Relaxed structures: Ca4FeO5

Films of Ca4FeO5 with (100) faces were cut to different thicknesses. Each has the bulk's composition, and bare surfaces. Indices refer to the conventional cell of the ordered crystal (I4/m). On the cubic axes of the simpler crystal in which Ca and Fe aren't told apart, (100) is of the type {310}. The in-plane lattice was held at the bulk's, and all atoms relaxed.

Ca4FeO5 (I4/m), spin-polarized, relaxed in PBEsol:
{"group": "I4/m", "cell": {"a": 7.345, "c": 4.691}, "sites": [["Ca", "8h", 0.0996, 0.2952, 0], ["Fe", "2b", 0, 0, 0.5], ["O", "2a", 0, 0, 0], ["O", "8h", 0.0937, 0.2876, 0.5]]}

The (100) surface of Ca4FeO5 (I4/m), 3.7 Å film, spin-polarized, relaxed in r2SCAN:
10
Lattice="7.3921 0 0 0 4.7229 0 0 0 16.1203" pbc="T T F"
O 0.003 2.355 6.426
Ca 0.003 4.716 6.385
Ca 1.585 2.355 8.063
O 3.696 2.355 8.06
Ca 5.807 2.355 8.057
O 1.704 4.716 8.062
Fe 3.696 4.716 8.06
O 5.688 4.716 8.058
O 7.389 2.355 9.695
Ca 7.389 4.716 9.735

The (100) surface of Ca4FeO5 (I4/m), 3.7 Å film, spin-polarized, relaxed in PBEsol:
10
Lattice="7.3447 0 0 0 4.6914 0 0 0 16.1203" pbc="T T F"
O 0.006 2.339 6.437
Ca 0.007 4.685 6.395
Ca 1.577 2.339 8.066
O 3.672 2.339 8.06
Ca 5.768 2.339 8.055
O 1.701 4.685 8.063
Fe 3.672 4.685 8.06
O 5.644 4.685 8.057
O 7.339 2.339 9.683
Ca 7.338 4.685 9.725

The (100) surface of Ca4FeO5 (I4/m), 7.3 Å film, spin-polarized, relaxed in r2SCAN:
20
Lattice="7.3921 0 0 0 4.7229 0 0 0 19.7927" pbc="T T F"
O 0.341 2.355 6.447
Ca 0.387 4.716 6.433
Ca 5.616 2.355 7.248
O 5.586 4.716 7.377
O 3.654 2.355 8.223
Fe 3.694 4.716 8.281
Ca 1.47 2.355 8.45
O 1.637 4.716 8.392
O 6.67 2.355 9.473
Ca 6.661 4.716 9.5
Ca 4.428 2.355 10.292
O 4.418 4.716 10.319
Ca 2.226 4.716 11.343
O 2.059 2.355 11.401
Fe 0.002 2.355 11.512
O 0.042 4.716 11.569
O 5.502 2.355 12.416
Ca 5.472 4.716 12.545
O 3.355 4.716 13.345
Ca 3.309 2.355 13.359

The (100) surface of Ca4FeO5 (I4/m), 7.3 Å film, spin-polarized, relaxed in PBEsol:
20
Lattice="7.3447 0 0 0 4.6914 0 0 0 19.7927" pbc="T T F"
O 0.357 2.339 6.487
Ca 0.402 4.685 6.465
Ca 5.586 2.339 7.258
O 5.581 4.685 7.378
O 3.647 2.339 8.24
Fe 3.693 4.685 8.35
O 1.615 4.685 8.422
Ca 1.483 2.339 8.47
O 6.634 2.339 9.508
Ca 6.629 4.685 9.487
Ca 4.388 2.339 10.306
O 4.383 4.685 10.285
Ca 2.19 4.685 11.323
O 2.057 2.339 11.371
Fe 7.324 2.339 11.443
O 0.025 4.685 11.553
O 5.436 2.339 12.414
Ca 5.431 4.685 12.535
Ca 3.271 2.339 13.328
O 3.315 4.685 13.306

The (100) surface of Ca4FeO5 (I4/m), 11.0 Å film, spin-polarized, relaxed in r2SCAN:
30
Lattice="7.3921 0 0 0 4.7229 0 0 0 23.465" pbc="T T F"
O 0.384 2.355 6.48
Ca 0.443 4.716 6.489
Ca 5.663 2.355 7.26
O 5.617 4.716 7.401
O 3.662 2.355 8.163
Fe 3.744 4.716 8.215
Ca 1.475 2.355 8.536
O 1.655 4.716 8.496
O 6.626 2.355 9.472
Ca 6.623 4.716 9.567
Ca 4.43 2.355 10.253
O 4.398 4.716 10.29
Ca 2.155 4.716 10.943
O 1.981 2.355 11.017
Fe 0 2.355 11.733
O 0 4.716 11.733
O 5.411 2.355 12.448
Ca 5.237 4.716 12.522
Ca 2.962 2.355 13.212
O 2.994 4.716 13.175
Ca 0.77 4.716 13.898
O 0.766 2.355 13.993
Ca 5.917 2.355 14.929
O 5.737 4.716 14.969
Fe 3.648 4.716 15.25
O 3.73 2.355 15.302
O 1.775 4.716 16.064
Ca 1.729 2.355 16.205
O 7.008 2.355 16.985
Ca 6.949 4.716 16.976

The (100) surface of Ca4FeO5 (I4/m), 11.0 Å film, spin-polarized, relaxed in PBEsol:
30
Lattice="7.3447 0 0 0 4.6914 0 0 0 23.465" pbc="T T F"
O 0.395 2.339 6.525
Ca 0.456 4.685 6.533
Ca 5.636 2.339 7.293
O 5.604 4.685 7.431
O 3.65 2.339 8.192
Fe 3.746 4.685 8.29
O 1.628 4.685 8.539
Ca 1.477 2.339 8.563
O 6.592 2.339 9.518
Ca 6.594 4.685 9.575
Ca 4.409 2.339 10.272
O 4.372 4.685 10.294
Ca 2.136 4.685 10.943
O 1.973 2.339 11.02
Fe 0 2.339 11.733
O 0 4.685 11.733
O 5.371 2.339 12.445
Ca 5.209 4.685 12.522
Ca 2.936 2.339 13.193
O 2.973 4.685 13.171
O 0.752 2.339 13.947
Ca 0.751 4.685 13.89
Ca 5.868 2.339 14.902
O 5.716 4.685 14.926
Fe 3.599 4.685 15.175
O 3.695 2.339 15.273
O 1.741 4.685 16.034
Ca 1.709 2.339 16.172
O 6.95 2.339 16.94
Ca 6.889 4.685 16.932

The (100) surface of Ca4FeO5 (I4/m), 14.7 Å film, spin-polarized, relaxed in r2SCAN:
40
Lattice="7.3921 0 0 0 4.7229 0 0 0 27.1374" pbc="T T F"
O 0.335 2.355 6.442
Ca 0.393 4.716 6.446
Ca 5.614 2.355 7.218
O 5.575 4.716 7.356
O 3.614 2.355 8.117
Fe 3.692 4.716 8.172
O 1.603 4.716 8.449
Ca 1.43 2.355 8.487
O 6.588 2.355 9.451
Ca 6.577 4.716 9.526
Ca 4.363 2.355 10.213
O 4.347 4.716 10.222
Ca 2.114 4.716 10.927
O 1.944 2.355 11.004
Fe 7.355 2.355 11.615
O 7.349 4.716 11.692
O 5.354 2.355 12.383
Ca 5.169 4.716 12.466
O 2.943 4.716 13.126
Ca 2.929 2.355 13.252
Ca 0.767 4.716 13.886
O 0.753 2.355 14.011
Ca 5.919 2.355 14.671
O 5.734 4.716 14.755
O 3.739 2.355 15.445
Fe 3.733 4.716 15.523
O 1.752 4.716 16.133
Ca 1.582 2.355 16.211
O 6.741 2.355 16.916
Ca 6.725 4.716 16.924
Ca 4.511 2.355 17.612
O 4.5 4.716 17.686
O 2.093 2.355 18.688
Ca 2.266 4.716 18.65
Fe 0.004 2.355 18.965
O 0.082 4.716 19.021
O 5.513 2.355 19.781
Ca 5.474 4.716 19.919
Ca 3.303 2.355 20.691
O 3.361 4.716 20.695

The (100) surface of Ca4FeO5 (I4/m), 14.7 Å film, spin-polarized, relaxed in PBEsol:
40
Lattice="7.3447 0 0 0 4.6914 0 0 0 27.1374" pbc="T T F"
O 0.342 2.339 6.494
Ca 0.397 4.685 6.495
Ca 5.583 2.339 7.261
O 5.565 4.685 7.392
O 3.6 2.339 8.158
Fe 3.691 4.685 8.26
Ca 1.433 2.339 8.515
O 1.566 4.685 8.499
O 6.549 2.339 9.507
Ca 6.551 4.685 9.541
Ca 4.334 2.339 10.243
O 4.318 4.685 10.228
Ca 2.088 4.685 10.939
O 1.927 2.339 11.017
Fe 7.3 2.339 11.586
O 7.295 4.685 11.705
O 5.313 2.339 12.392
Ca 5.134 4.685 12.477
O 2.917 4.685 13.11
Ca 2.906 2.339 13.254
Ca 0.766 4.685 13.884
O 0.755 2.339 14.028
Ca 5.883 2.339 14.66
O 5.704 4.685 14.745
O 3.722 2.339 15.432
Fe 3.717 4.685 15.551
O 1.745 4.685 16.12
Ca 1.584 2.339 16.198
O 6.699 2.339 16.909
Ca 6.683 4.685 16.894
Ca 4.466 2.339 17.597
O 4.468 4.685 17.631
O 2.107 2.339 18.639
Ca 2.239 4.685 18.622
Fe 7.326 2.339 18.878
O 0.072 4.685 18.98
O 5.452 2.339 19.746
Ca 5.434 4.685 19.876
Ca 3.276 2.339 20.642
O 3.33 4.685 20.644
